Relaxed structures: PtAl

In PtAl, one Al atom in 16 was replaced by Zn, Cd or Pb. All runs used one cell of 32 atoms, in which the atoms and the lattice relaxed.

Zn substituting for Al in PtAl (P213), 1 in 16, relaxed in PBEsol (Quantum ESPRESSO):
{"group": "R3", "cell": {"a": 13.75, "c": 8.434}, "sites": [["Al", "9b", 0.0205, 0.8853, 0.3852], ["Al", "9b", 0.0212, 0.3857, 0.3856], ["Al", "9b", 0.0317, 0.8149, 0.7199], ["Al", "9b", 0.1662, 0.8326, 0.1779], ["Al", "9b", 0.1881, 0.7179, 0.7176], ["Pt", "3a", 0, 0, 0.1539], ["Pt", "9b", 0.0505, 0.6985, 0.9487], ["Pt", "9b", 0.0514, 0.2019, 0.9515], ["Pt", "9b", 0.1361, 0.0194, 0.6125], ["Pt", "9b", 0.148, 0.4496, 0.9484], ["Pt", "9b", 0.1666, 0.8328, 0.4872], ["Zn", "3a", 0, 0, 0.8427]]}

Cd substituting for Al in PtAl (P213), 1 in 16, relaxed in PBEsol (Quantum ESPRESSO):
{"group": "R3", "cell": {"a": 13.778, "c": 8.515}, "sites": [["Al", "9b", 0.0002, 0.502, 0.8458], ["Al", "9b", 0.0207, 0.8839, 0.3853], ["Al", "9b", 0.0219, 0.3858, 0.3865], ["Al", "9b", 0.0328, 0.8152, 0.7182], ["Al", "9b", 0.1886, 0.7188, 0.72], ["Cd", "3a", 0, 0, 0.8418], ["Pt", "3a", 0, 0, 0.1618], ["Pt", "9b", 0.0503, 0.6992, 0.9488], ["Pt", "9b", 0.0535, 0.2074, 0.9547], ["Pt", "9b", 0.14, 0.0201, 0.6045], ["Pt", "9b", 0.1481, 0.4503, 0.9474], ["Pt", "9b", 0.1672, 0.8316, 0.4876]]}

Cd substituting for Al in PtAl (P213), 1 in 16, relaxed in PBE (CP2K):
{"group": "R3", "cell": {"a": 13.919, "c": 8.609}, "sites": [["Al", "9b", 0.0002, 0.5021, 0.8455], ["Al", "9b", 0.021, 0.8838, 0.3854], ["Al", "9b", 0.0223, 0.3859, 0.3865], ["Al", "9b", 0.0328, 0.8149, 0.7181], ["Al", "9b", 0.1889, 0.7191, 0.7205], ["Cd", "3a", 0, 0, 0.8414], ["Pt", "3a", 0, 0, 0.1631], ["Pt", "9b", 0.0506, 0.6991, 0.9486], ["Pt", "9b", 0.0539, 0.208, 0.955], ["Pt", "9b", 0.1406, 0.0207, 0.6034], ["Pt", "9b", 0.1476, 0.4503, 0.947], ["Pt", "9b", 0.1673, 0.8314, 0.4885]]}

Pb substituting for Al in PtAl (P213), 1 in 16, relaxed in PBEsol (Quantum ESPRESSO):
{"group": "R3", "cell": {"a": 13.835, "c": 8.537}, "sites": [["Al", "9b", 0.0007, 0.5023, 0.8459], ["Al", "9b", 0.0209, 0.8829, 0.3847], ["Al", "9b", 0.021, 0.3849, 0.386], ["Al", "9b", 0.0335, 0.8113, 0.7148], ["Al", "9b", 0.1869, 0.7204, 0.7242], ["Pb", "3a", 0, 0, 0.8421], ["Pt", "3a", 0, 0, 0.1664], ["Pt", "9b", 0.0516, 0.7, 0.9496], ["Pt", "9b", 0.0549, 0.2079, 0.953], ["Pt", "9b", 0.141, 0.0205, 0.603], ["Pt", "9b", 0.1468, 0.4502, 0.9475], ["Pt", "9b", 0.1682, 0.831, 0.4884]]}

Pb substituting for Al in PtAl (P213), 1 in 16, relaxed in PBE (CP2K):
{"group": "R3", "cell": {"a": 13.978, "c": 8.635}, "sites": [["Al", "9b", 0.0008, 0.5025, 0.8455], ["Al", "9b", 0.0213, 0.8828, 0.385], ["Al", "9b", 0.0214, 0.385, 0.3861], ["Al", "9b", 0.0336, 0.8109, 0.7146], ["Al", "9b", 0.1873, 0.7206, 0.7249], ["Pb", "3a", 0, 0, 0.8418], ["Pt", "3a", 0, 0, 0.1689], ["Pt", "9b", 0.0519, 0.6998, 0.9494], ["Pt", "9b", 0.0554, 0.2087, 0.9532], ["Pt", "9b", 0.1419, 0.0214, 0.6016], ["Pt", "9b", 0.1463, 0.4502, 0.9468], ["Pt", "9b", 0.1682, 0.8307, 0.4893]]}
